Nb2W2RuC5 (P3m1)

This crystal was derived from Nb2W2MoC5 (P3m1; itself made from WC by substitution) by replacing Mo by Ru.

r2SCAN: meta-GGA DFT (our DFT code), gave the structure
PBEsol: plane-wave DFT (our DFT code), relaxed for itself

Computing times, on virtual CPUs of a shared AMD EPYC server
Method | k-points | One run
r2SCAN (our DFT code) | 13×13×2 | 52 s on 1 CPU
PBEsol (our DFT code) | 13×13×2 | 33 s on 1 CPU
rSCAN (VASP) | 13×13×2 | not given
OFR2 (VASP) | 13×13×2 | not given
HSE06 (our DFT code) | 12×12×2 | 56 s on 4 CPUs
PBEsol+DMFT (w2dynamics) | 16×16×4 | not given
One run is the wall time to compute the 10-atom cell from scratch, at fixed geometry with those k-points, plus any analysis of its bands, orbitals and charges, which differs between methods. DMFT's k-points and times are for primitive cells, which can have fewer atoms, and one run covers its bands and all the iterations of its loop.

The formation energy's elemental references include diamond-cubic C. The resistivity is only the part that phonons cause in a perfect, ordered crystal, by the Boltzmann equation with harmonic phonons and no thermal expansion. In tests, half of 74 compounds measured 1.1 to 2 times r2SCAN's value, or 1.2 to 2.1 times PBEsol's, in part from their defects. A quarter measured more, carbides often several times as much, and a few about a third less than was computed. Spin-orbit coupling is left out, and can matter with W: in tests with Ta, W, Re, Ir and Pt, leaving it out put the resistivity 4 to 36% low. The mean over directions is the inverse of the mean conductivity, and is near a polycrystal's value.

Method | Formation energy (eV/atom) | Volume per atom (Å³) | Resistivity from phonons at 300 K (mean over directions), in μΩ cm | Bulk modulus (GPa)
r2SCAN | −0.087 | 10.73 | 34.4 | n/a
PBEsol | −0.081 | 10.54 | 34.1 | 343

It has no band gap in r2SCAN, and the states at the Fermi level are mainly Nb d and Ru d. It has none in HSE06 either. Dynamical mean-field theory (PBEsol+DMFT in w2dynamics; U = 3 eV and J = 0.48 eV on Nb d; U = 4.7 eV and J = 0.62 eV on Ru d) describes the paramagnet at 600 K. Such results depend on U and J. The paramagnet is a Fermi liquid. It has a mass enhancement of 1.1 and no large unscreened d moment.

At 0 K, r2SCAN finds no imaginary vibration in a supercell of 500 atoms.

Trigonal, P3m1 (No. 156), with a = 2.954 Å, c = 14.202 Å
C 1a (0, 0, 0.0952), 1a (0, 0, 0.2856), 1a (0, 0, 0.4986), 1a (0, 0, 0.7090), 1a (0, 0, 0.9045)
Nb 1b (1/3, 2/3, 0.3988), 1b (1/3, 2/3, 0.6016)
Ru 1b (1/3, 2/3, 0.1989)
W 1b (1/3, 2/3, 0.0039), 1b (1/3, 2/3, 0.8038)